Relaxed structures: FeCo2Ge

In FeCo2Ge, one Co atom in 16 was replaced by Mg, Mo or Bi. All runs used one cell of 32 atoms, in which the atoms and the lattice relaxed.

Mg substituting for Co in FeCo2Ge (Fm-3m), 1 in 16, spin-polarized, relaxed in r2SCAN:
{"group": "F-43m", "cell": {"a": 11.483}, "sites": [["Co", "4b", 0, 0, 0.5], ["Co", "4c", 0.25, 0.25, 0.25], ["Co", "4d", 0.25, 0.25, 0.75], ["Co", "24f", 0, 0, 0.2486], ["Co", "24g", 0.0003, 0.25, 0.25], ["Fe", "16e", 0.1243, 0.1243, 0.6243], ["Fe", "16e", 0.1284, 0.1284, 0.1284], ["Ge", "16e", 0.1244, 0.1244, 0.3756], ["Ge", "16e", 0.1294, 0.1294, 0.8706], ["Mg", "4a", 0, 0, 0]]}

Mg substituting for Co in FeCo2Ge (Fm-3m), 1 in 16, spin-polarized, relaxed in PBEsol:
{"group": "F-43m", "cell": {"a": 11.366}, "sites": [["Co", "4b", 0, 0, 0.5], ["Co", "4c", 0.25, 0.25, 0.25], ["Co", "4d", 0.25, 0.25, 0.75], ["Co", "24f", 0, 0, 0.2478], ["Co", "24g", 0.0001, 0.25, 0.75], ["Fe", "16e", 0.1233, 0.1233, 0.6233], ["Fe", "16e", 0.1288, 0.1288, 0.1288], ["Ge", "16e", 0.1241, 0.1241, 0.3759], ["Ge", "16e", 0.1302, 0.1302, 0.8698], ["Mg", "4a", 0, 0, 0]]}

Mo substituting for Co in FeCo2Ge (Fm-3m), 1 in 16, spin-polarized, relaxed in r2SCAN:
{"group": "F-43m", "cell": {"a": 11.463}, "sites": [["Co", "4b", 0, 0, 0.5], ["Co", "4c", 0.25, 0.25, 0.25], ["Co", "4d", 0.25, 0.25, 0.75], ["Co", "24f", 0, 0, 0.2522], ["Co", "24g", 0.0004, 0.25, 0.25], ["Fe", "16e", 0.1246, 0.1246, 0.6246], ["Fe", "16e", 0.1278, 0.1278, 0.1278], ["Ge", "16e", 0.125, 0.125, 0.375], ["Ge", "16e", 0.1277, 0.1277, 0.8723], ["Mo", "4a", 0, 0, 0]]}

Mo substituting for Co in FeCo2Ge (Fm-3m), 1 in 16, spin-polarized, relaxed in PBEsol:
{"group": "F-43m", "cell": {"a": 11.362}, "sites": [["Co", "4b", 0, 0, 0.5], ["Co", "4c", 0.25, 0.25, 0.25], ["Co", "4d", 0.25, 0.25, 0.75], ["Co", "24f", 0, 0, 0.2514], ["Co", "24g", 0.0013, 0.25, 0.25], ["Fe", "16e", 0.1245, 0.1245, 0.6245], ["Fe", "16e", 0.1275, 0.1275, 0.1275], ["Ge", "16e", 0.1246, 0.1246, 0.3754], ["Ge", "16e", 0.1287, 0.1287, 0.8713], ["Mo", "4a", 0, 0, 0]]}

Bi substituting for Co in FeCo2Ge (Fm-3m), 1 in 16, spin-polarized, relaxed in r2SCAN:
{"group": "F-43m", "cell": {"a": 11.642}, "sites": [["Bi", "4a", 0, 0, 0], ["Co", "4b", 0, 0, 0.5], ["Co", "4c", 0.25, 0.25, 0.25], ["Co", "4d", 0.25, 0.25, 0.75], ["Co", "24f", 0, 0, 0.2528], ["Co", "24g", 0.0006, 0.25, 0.25], ["Fe", "16e", 0.1226, 0.1226, 0.6226], ["Fe", "16e", 0.132, 0.132, 0.132], ["Ge", "16e", 0.1242, 0.1242, 0.3758], ["Ge", "16e", 0.1368, 0.1368, 0.8632]]}

Bi substituting for Co in FeCo2Ge (Fm-3m), 1 in 16, spin-polarized, relaxed in PBEsol:
{"group": "F-43m", "cell": {"a": 11.498}, "sites": [["Bi", "4a", 0, 0, 0], ["Co", "4b", 0, 0, 0.5], ["Co", "4c", 0.25, 0.25, 0.25], ["Co", "4d", 0.25, 0.25, 0.75], ["Co", "24f", 0, 0, 0.252], ["Co", "24g", 0.0004, 0.25, 0.25], ["Fe", "16e", 0.1219, 0.1219, 0.6219], ["Fe", "16e", 0.1322, 0.1322, 0.1322], ["Ge", "16e", 0.1241, 0.1241, 0.3759], ["Ge", "16e", 0.1374, 0.1374, 0.8626]]}
